Relaxed structures: TiWCu

One point defect at a time was put into TiWCu: W-on-Ti antisite; Ti-on-W antisite; Cu-on-W antisite. The perfect cell has 27 atoms. Its lattice was held, and the atoms relaxed.

TiWCu (P3m1), relaxed in PBE:
{"group": "P3m1", "cell": {"a": 4.554, "c": 2.516}, "sites": [["Cu", "1c", "2/3", "1/3", 0.2999], ["Ti", "1a", 0, 0, 0.0664], ["W", "1b", "1/3", "2/3", 0.6337]]}

A neutral W-on-Ti antisite in TiWCu (P3m1), 27-atom cell, relaxed in PBE:
{"group": "P31m", "cell": {"a": 7.887, "c": 7.547}, "sites": [["Cu", "3c", 0, 0.6626, 0.2323], ["Cu", "3c", 0, 0.6645, 0.898], ["Cu", "3c", 0, 0.6667, 0.5635], ["Ti", "1a", 0, 0, 0.31], ["Ti", "1a", 0, 0, 0.6506], ["Ti", "2b", "1/3", "2/3", 0.3142], ["Ti", "2b", "1/3", "2/3", 0.6475], ["Ti", "2b", "1/3", "2/3", 0.981], ["W", "1a", 0, 0, 0.9809], ["W", "3c", 0, 0.3281, 0.1203], ["W", "3c", 0, 0.3321, 0.4549], ["W", "3c", 0, 0.3325, 0.7887]]}

A neutral Ti-on-W antisite in TiWCu (P3m1), 27-atom cell, relaxed in PBE:
{"group": "P31m", "cell": {"a": 7.887, "c": 7.547}, "sites": [["Cu", "3c", 0, 0.3257, 0.2295], ["Cu", "3c", 0, 0.326, 0.8968], ["Cu", "3c", 0, 0.3305, 0.562], ["Ti", "1a", 0, 0, 0.1156], ["Ti", "3c", 0, 0.6592, 0.9778], ["Ti", "3c", 0, 0.6625, 0.317], ["Ti", "3c", 0, 0.6628, 0.6481], ["W", "1a", 0, 0, 0.4534], ["W", "1a", 0, 0, 0.7802], ["W", "2b", "1/3", "2/3", 0.126], ["W", "2b", "1/3", "2/3", 0.4596], ["W", "2b", "1/3", "2/3", 0.7932]]}

A neutral Cu-on-W antisite in TiWCu (P3m1), 27-atom cell, relaxed in PBE:
{"group": "P31m", "cell": {"a": 7.887, "c": 7.547}, "sites": [["Cu", "1a", 0, 0, 0.1354], ["Cu", "3c", 0, 0.3224, 0.2194], ["Cu", "3c", 0, 0.3386, 0.5505], ["Cu", "3c", 0, 0.3452, 0.8851], ["Ti", "3c", 0, 0.6616, 0.3203], ["Ti", "3c", 0, 0.6733, 0.6545], ["Ti", "3c", 0, 0.6755, 0.9909], ["W", "1a", 0, 0, 0.4714], ["W", "1a", 0, 0, 0.7918], ["W", "2b", "1/3", "2/3", 0.122], ["W", "2b", "1/3", "2/3", 0.4572], ["W", "2b", "1/3", "2/3", 0.7906]]}
